Relaxed structures: YAlO3

In YAlO3, one Y atom in 8 was replaced by Cd or La. All runs used one cell of 40 atoms, in which the atoms and the lattice relaxed.

Cd substituting for Y in YAlO3 (Imma), 1 in 8, relaxed in r2SCAN (VASP):
{"group": "Fmm2", "cell": {"a": 10.379, "b": 14.858, "c": 10.495}, "sites": [["Al", "8c", 0, 0.1241, 0.3771], ["Al", "8c", 0, 0.1246, 0.8741], ["Al", "16e", 0.25, 0.1241, 0.1242], ["Cd", "4a", 0, 0, 0.6321], ["O", "4a", 0, 0, 0.4212], ["O", "4a", 0, 0, 0.9177], ["O", "8b", 0.25, 0.25, 0.1674], ["O", "8c", 0, 0.2498, 0.3315], ["O", "8d", 0.2401, 0, 0.0811], ["O", "16e", 0.1239, 0.1492, 0.0003], ["O", "16e", 0.1244, 0.1016, 0.2508], ["O", "16e", 0.1273, 0.1499, 0.4983], ["O", "16e", 0.1277, 0.1035, 0.7517], ["Y", "4a", 0, 0, 0.1292], ["Y", "8b", 0.25, 0.25, 0.3795], ["Y", "8c", 0, 0.2485, 0.6192], ["Y", "8d", 0.2498, 0, 0.3693]]}

Cd substituting for Y in YAlO3 (Imma), 1 in 8, relaxed in PBEsol (VASP):
{"group": "Fmm2", "cell": {"a": 10.361, "b": 14.849, "c": 10.489}, "sites": [["Al", "8c", 0, 0.1241, 0.3772], ["Al", "8c", 0, 0.1246, 0.874], ["Al", "16e", 0.2498, 0.124, 0.1242], ["Cd", "4a", 0, 0, 0.633], ["O", "4a", 0, 0, 0.4237], ["O", "4a", 0, 0, 0.9193], ["O", "8b", 0.25, 0.25, 0.1689], ["O", "8c", 0, 0.2498, 0.3297], ["O", "8d", 0.2388, 0, 0.0792], ["O", "16e", 0.1238, 0.1504, 0.0003], ["O", "16e", 0.1243, 0.1004, 0.251], ["O", "16e", 0.1274, 0.1511, 0.4983], ["O", "16e", 0.128, 0.1024, 0.7519], ["Y", "4a", 0, 0, 0.1299], ["Y", "8b", 0.25, 0.25, 0.3802], ["Y", "8c", 0, 0.2484, 0.6183], ["Y", "8d", 0.2499, 0, 0.3684]]}

La substituting for Y in YAlO3 (Imma), 1 in 8, relaxed in r2SCAN (VASP):
{"group": "Fmm2", "cell": {"a": 10.449, "b": 14.857, "c": 10.528}, "sites": [["Al", "8c", 0, 0.1258, 0.3724], ["Al", "8c", 0, 0.1259, 0.8769], ["Al", "16e", 0.2483, 0.126, 0.1253], ["La", "4a", 0, 0, 0.6267], ["O", "4a", 0, 0, 0.407], ["O", "4a", 0, 0, 0.9178], ["O", "8b", 0.25, 0.25, 0.1676], ["O", "8c", 0, 0.2494, 0.3317], ["O", "8d", 0.2466, 0, 0.0819], ["O", "16e", 0.1242, 0.1505, 0.0013], ["O", "16e", 0.1246, 0.102, 0.2488], ["O", "16e", 0.125, 0.1472, 0.4999], ["O", "16e", 0.1291, 0.1048, 0.7549], ["Y", "4a", 0, 0, 0.1321], ["Y", "8b", 0.25, 0.25, 0.38], ["Y", "8c", 0, 0.2497, 0.6189], ["Y", "8d", 0.2488, 0, 0.3683]]}

La substituting for Y in YAlO3 (Imma), 1 in 8, relaxed in PBEsol (VASP):
{"group": "Fmm2", "cell": {"a": 10.429, "b": 14.844, "c": 10.516}, "sites": [["Al", "8c", 0, 0.1257, 0.8769], ["Al", "8c", 0, 0.1259, 0.3724], ["Al", "16e", 0.2485, 0.1259, 0.1253], ["La", "4a", 0, 0, 0.627], ["O", "4a", 0, 0, 0.4083], ["O", "4a", 0, 0, 0.9196], ["O", "8b", 0.25, 0.25, 0.1694], ["O", "8c", 0, 0.2495, 0.33], ["O", "8d", 0.247, 0, 0.0802], ["O", "16e", 0.1242, 0.1516, 0.0013], ["O", "16e", 0.1246, 0.1008, 0.2488], ["O", "16e", 0.1249, 0.1482, 0.5], ["O", "16e", 0.1292, 0.1036, 0.755], ["Y", "4a", 0, 0, 0.1329], ["Y", "8b", 0.25, 0.25, 0.3808], ["Y", "8c", 0, 0.2496, 0.6181], ["Y", "8d", 0.2487, 0, 0.3675]]}
